Crystal record: Ti2NbGe2Si4 (C222)

This crystal was derived from Ti2MoGe2Si4 (C222; itself made from Ti2MoSi6 by substitution) by replacing Mo by Nb.

r2SCAN: meta-GGA DFT (our DFT code), gave the structure
HSE06: hybrid DFT (our DFT code), relaxed for itself
PBEsol: plane-wave DFT (our DFT code), relaxed for itself

Computing times, on virtual CPUs of a shared AMD EPYC server
Method | k-points | One run
r2SCAN (our DFT code) | 8×8×5 | 94 s on 1 CPU
PBEsol (our DFT code) | 8×8×5 | 61 s on 1 CPU
revTPSS (VASP) | 8×8×5 | not given
HSE06 (our DFT code) | 8×8×5 | 88 s on 6 CPUs
HSEsol (our DFT code) | 8×8×5 | 1.7 min on 6 CPUs
PBEsol+DMFT (w2dynamics) | 8×8×6 | not given
One run is the wall time to compute the 9-atom cell from scratch, at fixed geometry with those k-points, plus any analysis of its bands, orbitals and charges, which differs between methods. DMFT's k-points and times are for primitive cells, which can have fewer atoms, and one run covers its bands and all the iterations of its loop.

The resistivity is only the part that phonons cause in a perfect, ordered crystal, by the Boltzmann equation with harmonic phonons and no thermal expansion. In tests, half of 74 compounds measured 1.1 to 2 times r2SCAN's value, or 1.2 to 2.1 times PBEsol's, in part from their defects. A quarter measured more, carbides often several times as much, and a few about a third less than was computed. The mean over directions is the inverse of the mean conductivity, and is near a polycrystal's value. HSE06 tends to make a metal's bands too wide and its moments too large, so a GGA is often nearer to measurement.

{"space_group": "C222 (No. 21)", "abc_angstrom": [4.811, 8.324, 6.634], "angles": [90, 90, 90], "sites": [["Si", "8l", 0.2408, 0.078, 0.6615], ["Ti", "4k", 0.25, 0.25, 0.3369], ["Ge", "4g", 0, 0.1654, 0], ["Nb", "2b", 0, 0.5, 0]]}

Property | Method and value
Formation energy (eV/atom) | r2SCAN gives −0.462, HSE06 gives −0.523, PBEsol gives −0.597
Volume per atom (Å³) | r2SCAN gives 14.76, HSE06 gives 14.62, PBEsol gives 14.54
Resistivity from phonons at 300 K (mean over directions), in μΩ cm | r2SCAN gives 15.1, PBEsol gives 14.6
Bulk modulus (GPa) | PBEsol gives 156

It has no band gap in r2SCAN. It has none in HSE06 or HSEsol either. Dynamical mean-field theory (PBEsol+DMFT in w2dynamics; U = 3 eV and J = 0.48 eV on Nb d; U = 3.7 eV and J = 0.57 eV on Ti d) describes the paramagnet at 600 K. Such results depend on U and J. The paramagnet is a Fermi liquid. It has a mass enhancement of 1.1 and no large unscreened d moment.

At 0 K, r2SCAN finds no imaginary vibration in a supercell of 162 atoms.